Crystal record: Pb4Si3 (R3m)

This crystal was derived from Sn4Si3 (R3m; itself made from Sn by substitution) by replacing Sn by Pb.

How was it computed?
Structure relaxed by r2SCAN in our DFT code. Relaxed separately: PBEsol (our DFT code) and the machine-learned potential SevenNet-0.

Computing times, on virtual CPUs of a shared AMD EPYC server
Method | k-points | One run
r2SCAN (our DFT code) | 9×9×9 | 3.8 min on 2 CPUs
r2SCAN (VASP) | 9×9×9 | not given
PBEsol (our DFT code) | 9×9×9 | 2.5 min on 2 CPUs
MS-B86bl (VASP) | 9×9×9 | not given
SCAN (VASP) | 9×9×9 | not given
HSE06 (our DFT code) | 5×5×5 | 1.6 min on 8 CPUs
HSEsol (our DFT code) | 5×5×5 | 98 s on 8 CPUs
SevenNet-0 | n/a | under 1 s on 1 CPU
One run is the wall time to compute the 14-atom cell from scratch, at fixed geometry with those k-points, plus any analysis of its bands, orbitals and charges, which differs between methods.

An atom moved by 0.8 Å as the cell relaxed, so its bonds may not be those that it was built with. A machine-learned potential finds that this structure, once disturbed, distorts and gains at least 41 meV per atom. The density of states is a broadened average over interpolated bands, and can be 20% or more from the value at the Fermi level itself.

Where are the atoms?
data_Pb4Si3
_symmetry_space_group_name_H-M 'R3m'
_symmetry_Int_Tables_number 160
_cell_length_a 4.236
_cell_length_b 4.236
_cell_length_c 84.509
_cell_angle_alpha 90
_cell_angle_beta 90
_cell_angle_gamma 120
loop_
_atom_site_label
_atom_site_fract_x
_atom_site_fract_y
_atom_site_fract_z
Si1 0 0 0.346
Si2 0 0 0.514
Si3 0 0 0.1886
Si4 0 0 0.2163
Si5 0 0 0.9261
Si6 0 0 0.636
Pb1 0 0 0.0244
Pb2 0 0 0.0602
Pb3 0 0 0.7499
Pb4 0 0 0.793
Pb5 0 0 0.4822
Pb6 0 0 0.8945
Pb7 0 0 0.6044
Pb8 0 0 0.3144

What is known of its stability?
At 0 K, SevenNet-0 finds it unstable, with imaginary vibration in a supercell of 56 atoms (down to 33i cm⁻¹). In r2SCAN it is unstable against its elements.

What does the calculation predict?
Property | Method and value
Formation energy (eV/atom) | r2SCAN gives 0.381, PBEsol gives 0.431, SevenNet-0 gives 0.455
Volume per atom (Å³) | r2SCAN gives 31.27, PBEsol gives 30.40, SevenNet-0 gives 32.23
Density of states within 0.4 eV of E_F (states/eV per atom) | r2SCAN gives 0.28, PBEsol gives 0.35

It has no band gap in r2SCAN, and the states at the Fermi level are mainly Pb p.